V18Cu2NiP3 (P3)

V18Cu2NiP3 was derived from V6NiP (Pm-3) by rearranging the P and Ni atoms into a pattern of space group P3, then replacing 66.7% of the Ni by Cu in an ordered pattern.

How was it computed?
Structure relaxed by r2SCAN in our DFT code. Also run on that structure: the hybrid HSE06 (our DFT code) and vdW-DF2 (VASP).

Computing times, on virtual CPUs of a shared AMD EPYC server
Method | k-points | One run
r2SCAN (our DFT code) | 6×6×4 | 2.6 min on 2 CPUs
vdW-DF2 (VASP) | 6×6×4 | not given
r2SCAN+rVV10 (our DFT code) | 6×6×4 | 2 min on 2 CPUs
HSE06 (our DFT code) | 6×6×4 | 3.8 min on 16 CPUs
One run is the wall time to compute the 24-atom cell from scratch, at fixed geometry with those k-points, plus any analysis of its bands, orbitals and charges, which differs between methods.

The properties listed below are for a state with no moment on Ni. The formation energy's elemental references include orthorhombic P. HSE06 tends to make a metal's bands too wide and its moments too large, so a GGA is often nearer to measurement. vdW-DF2 is the second nonlocal van der Waals functional, made for molecules. The density of states is a broadened average over interpolated bands, and can be 20% or more from the value at the Fermi level itself.

Where are the atoms?
Trigonal, P3 (No. 143), with a = 6.567 Å, c = 8.007 Å
P 1c (2/3, 1/3, 0.841), 1b (1/3, 2/3, 0.160), 1c (2/3, 1/3, 0.335)
Ni 1a (0, 0, 0.501)
V 3d (0.4199, 0.0840, 0.089), 3d (0.0810, 0.4215, 0.406), 3d (0.2577, 0.0048, 0.753), 3d (0.3317, 0.4131, 0.910), 3d (0.2586, 0.2607, 0.253), 3d (0.4247, 0.3297, 0.588)
Cu 1a (0, 0, 0.004), 1b (1/3, 2/3, 0.660)

What does the calculation predict?
Property | Method and value
Formation energy (eV/atom) | r2SCAN gives −0.352
Volume per atom (Å³) | r2SCAN gives 12.46
Density of states within 0.4 eV of E_F (states/eV per atom) | r2SCAN gives 1.05, HSE06 gives 0.74, vdW-DF2 gives 1.16

It has no band gap in r2SCAN, and the states at the Fermi level are mainly V d. It has none in HSE06 either.